Relaxed structures: Zr6CN5

The amount of As in Zr6CN5 was varied, by putting it in place of one N atom (site 2 of 3) in cells of 36 and 12 atoms. In each cell the atoms and the lattice relaxed.

Zr6CN5 (C2/m), relaxed in r2SCAN (VASP):
{"group": "C2/m", "cell": {"a": 5.644, "b": 9.779, "c": 5.65, "beta": 109.53}, "sites": [["C", "2a", 0, 0, 0], ["N", "2d", 0, 0.5, 0.5], ["N", "4g", 0, 0.3327, 0], ["N", "4h", 0, 0.1659, 0.5], ["Zr", "4i", 0.2475, 0, 0.755], ["Zr", "8j", 0.2473, 0.1646, 0.2488]]}

As substituting for N (site 2 of 3) in Zr6CN5 (C2/m), 6.67% As, relaxed in r2SCAN (VASP):
36
Lattice="0.9473 -4.9502 5.3924 0.9473 4.9502 5.3924 -7.6198 0 5.3998" pbc="T T T"
N -0.96 -1.639 2.698
N -3.777 0.02 2.71
Zr -2.833 1.611 4.035
Zr -2.854 -1.623 4.072
Zr -0.042 0.002 4.065
Zr -5.669 0.121 4.184
N -1.908 -3.292 5.395
N -4.74 -1.655 5.431
N 0.924 -1.655 5.359
C -1.908 -0.005 5.395
N -4.723 1.682 5.413
N 0.907 1.682 5.377
N -1.908 3.289 5.395
Zr -0.937 -4.942 6.72
Zr -6.676 -1.625 6.724
Zr -0.963 -1.623 6.718
Zr -3.775 0.002 6.724
Zr -6.776 1.518 6.681
Zr -0.984 1.611 6.755
N -5.718 -3.278 8.095
N -0.044 -3.332 8.073
N -2.857 -1.639 8.092
N -5.718 -0.042 8.095
N -0.039 0.02 8.079
N -2.826 1.618 8.109
Zr 0.964 1.624 9.427
Zr -4.76 -1.625 9.465
Zr 0.805 -1.627 9.543
Zr -1.933 0.008 9.462
Zr -4.66 1.518 9.509
C -3.779 -0.025 10.814
C 1.857 -0.025 10.761
Zr -2.727 -1.627 12.032
Zr -5.767 0.121 12.005
Zr -2.886 1.624 12.147
As -4.771 -1.644 13.487

As substituting for N (site 2 of 3) in Zr6CN5 (C2/m), 6.67% As, relaxed in PBEsol (VASP):
36
Lattice="0.9426 -4.912 5.3465 0.9426 4.912 5.3465 -7.5609 0 5.35" pbc="T T T"
N -0.951 -1.628 2.673
N -3.751 0.016 2.687
Zr -2.835 -1.618 4.031
Zr -0.029 0.004 4.018
Zr -2.816 1.612 4.001
Zr -5.605 0.124 4.135
N -1.892 -3.268 5.348
N 0.92 -1.643 5.317
C -1.892 -0.004 5.348
N 0.905 1.673 5.321
N -1.892 3.271 5.348
N -4.704 -1.643 5.379
N -4.689 1.673 5.374
Zr -6.716 1.511 6.617
Zr -0.937 -4.906 6.673
Zr -0.948 -1.618 6.664
Zr -3.755 0.004 6.677
Zr -0.967 1.612 6.695
N -5.672 -3.256 8.023
N -0.036 -3.303 8
N -2.833 -1.628 8.022
N -5.672 -0.038 8.023
N -0.033 0.016 8.008
N -2.805 1.609 8.042
Zr 0.952 1.618 9.343
Zr -4.724 -1.622 9.38
Zr -1.904 0.006 9.369
Zr -4.629 1.511 9.428
Zr 0.795 -1.63 9.452
C -3.749 -0.026 10.723
C 1.851 -0.026 10.665
Zr -2.694 -1.63 11.936
Zr -5.74 0.124 11.91
Zr -2.851 1.618 12.045
Zr -5.678 3.29 12.012
As -4.73 -1.626 13.369

As substituting for N (site 2 of 3) in Zr6CN5 (C2/m), 20% As, relaxed in r2SCAN (VASP):
12
Lattice="5.8346 0 -0.0107 2.9173 5.0808 -0.0053 -1.9549 0 5.5244" pbc="T T T"
N 2.917 1.755 -0.005
N 5.835 3.376 -0.011
C 2.917 5.029 -0.005
Zr 4.031 3.418 1.225
Zr 3.842 0.162 1.264
Zr 0.845 1.516 1.359
N 1.94 0.018 2.757
N 4.857 1.647 2.752
As 1.94 3.388 2.757
Zr 0.038 0.162 4.25
Zr 3.035 1.516 4.155
Zr 5.683 3.418 4.278

As substituting for N (site 2 of 3) in Zr6CN5 (C2/m), 20% As, relaxed in PBEsol (VASP):
12
Lattice="5.7902 0 -0.0102 2.8951 5.0358 -0.0051 -1.9397 0 5.4757" pbc="T T T"
N 2.895 1.747 -0.005
N 5.79 3.35 -0.01
C 2.895 4.983 -0.005
Zr 4.005 3.373 1.224
Zr 3.798 0.157 1.262
Zr 0.845 1.513 1.341
N 1.925 0.011 2.733
N 4.82 1.641 2.728
As 1.925 3.362 2.733
Zr 3.005 1.513 4.125
Zr 0.053 0.157 4.203
Zr 5.636 3.373 4.231
